Computed properties of BaPtTe6 (P-1)

This crystal was modelled from BaPtS6 (P-1) by replacing S by Te.

How was it computed?
We optimised the atoms and lattice with plane-wave HSE06 in our DFT code, keeping the symmetry. We then ran MS2 (VASP) on the result. For comparison we relaxed it with r2SCAN (our DFT code) and the machine-learned potential SevenNet-l3i5.

Computing times, on virtual CPUs of a shared AMD EPYC server
Method | k-points | One run
HSE06 (our DFT code) | 6×6×5 | 65 s on 12 CPUs
HSE06 (VASP) | 3×3×2 | not given
r2SCAN (our DFT code) | 6×6×5 | 1.8 min on 2 CPUs
MS2 (VASP) | 6×6×5 | not given
MS0 (VASP) | 6×6×5 | not given
SevenNet-l3i5 | n/a | under 1 s on 1 CPU
One run is the wall time to compute the 8-atom cell from scratch, at fixed geometry with those k-points, plus any analysis of its bands, orbitals and charges, which differs between methods. Semilocal runs correct the energies, forces and stresses of HSE06 (VASP) for a coarse k-mesh, and a single run's time leaves them out.

Spin-orbit coupling is left out of the properties listed below, though the crystal holds Pt and Te. A review of the runs doubts the band gap and highest phonon at Γ from PBEsol (our DFT code), as this method may have relaxed the cell to another structure than the given one.

Where are the atoms?
The crystal is triclinic (P-1). Its primitive cell in fractional coordinates:
a, b, c = 6.305, 6.547, 8.89 Å; α, β, γ = 103.94°, 97.7°, 99.47°
Te 0.1635 0.5704 0.1356
Te 0.8365 0.4296 0.8644
Te 0.3027 0.5626 0.5236
Te 0.6973 0.4374 0.4764
Te 0.4342 0.7782 0.8382
Te 0.5658 0.2218 0.1618
Ba 0 0 0
Pt 0.5 0.5 0

What is known of its stability?
At 0 K, PBEsol in our DFT code finds a vibration that is very soft or unstable.

What does the calculation predict?
Property | Method and value
Band gap (eV) | HSE06 gives 0.90, r2SCAN gives 0.44, MS2 gives 0.53
Formation energy (eV/atom) | HSE06 gives −0.562, r2SCAN gives −0.513, SevenNet-l3i5 gives −0.505
Volume per atom (Å³) | HSE06 gives 43.19, r2SCAN gives 43.06, SevenNet-l3i5 gives 43.76
Bulk modulus (GPa) | SevenNet-l3i5 gives 9
Highest phonon at Γ (cm⁻¹) | SevenNet-l3i5 gives 168

In HSE06 the gap is indirect. PBEsol in our DFT code disagrees on the band gap, giving 0.00 eV. Local-orbital PBEsol in the program SIESTA has no result, as its relaxation didn't settle in 14 steps.